Relaxed structures from a DFT study of Sc on Ga's site in GaAs (F-43m)

They can include metastable forms and reference structures, such as a clean host or a free molecule. Learned potentials proposed many of the starting structures, and made any amorphous part.

A periodic cell (As27Ga26Sc, charge -1, net moment 1 μB), relaxed in DD-RSH-CAM:
54
Lattice="-8.502 0 8.502 0 8.502 8.502 -8.502 8.502 0" pbc="T T T"
As -4.255 4.266 4.249
As -7.1 7.093 4.23
As -9.929 9.922 4.233
Ga -2.841 2.829 5.659
Ga -5.675 5.695 5.663
Ga -8.507 8.513 5.655
Ga -8.494 14.152 5.673
As -7.085 4.266 7.074
As -9.922 7.098 7.08
As -4.24 7.091 7.09
As -12.768 9.924 7.074
As -7.081 9.925 7.081
As -9.925 12.748 7.081
Sc -8.503 0.03 8.5
Ga -5.659 2.855 8.498
Ga -8.505 5.677 8.497
Ga -11.346 8.514 8.495
Ga -5.661 8.507 8.505
Ga -8.503 11.338 8.501
Ga -11.34 14.147 8.512
Ga -5.669 14.142 8.485
As -9.926 4.268 9.919
As -12.769 7.093 9.904
As -7.087 7.094 9.922
As -9.922 9.924 9.924
As -4.239 9.921 9.923
As -7.082 12.747 9.921
As -12.765 12.76 9.915
As -9.949 15.523 9.936
As -15.532 10.024 9.98
Ga -8.506 2.859 11.349
Ga -11.341 5.693 11.331
Ga -5.666 5.675 11.34
Ga -14.173 8.525 11.33
Ga -8.5 8.509 11.347
Ga -11.34 11.348 11.339
Ga -5.664 11.325 11.339
Ga -8.519 14.149 11.325
Ga -11.327 16.963 11.322
As -12.76 9.92 12.746
As -15.593 12.766 12.747
As -9.914 7.089 12.765
As -7.078 9.921 12.768
As -9.915 12.764 12.758
As -12.753 15.612 12.753
Ga -11.348 8.524 14.158
Ga -14.167 11.349 14.165
Ga -8.508 11.351 14.154
Ga -11.339 14.174 14.163
Ga -14.182 16.962 14.181
As -9.987 10.01 15.516
As -12.739 12.759 15.588
As -15.56 15.52 15.565
Ga -11.347 11.349 17
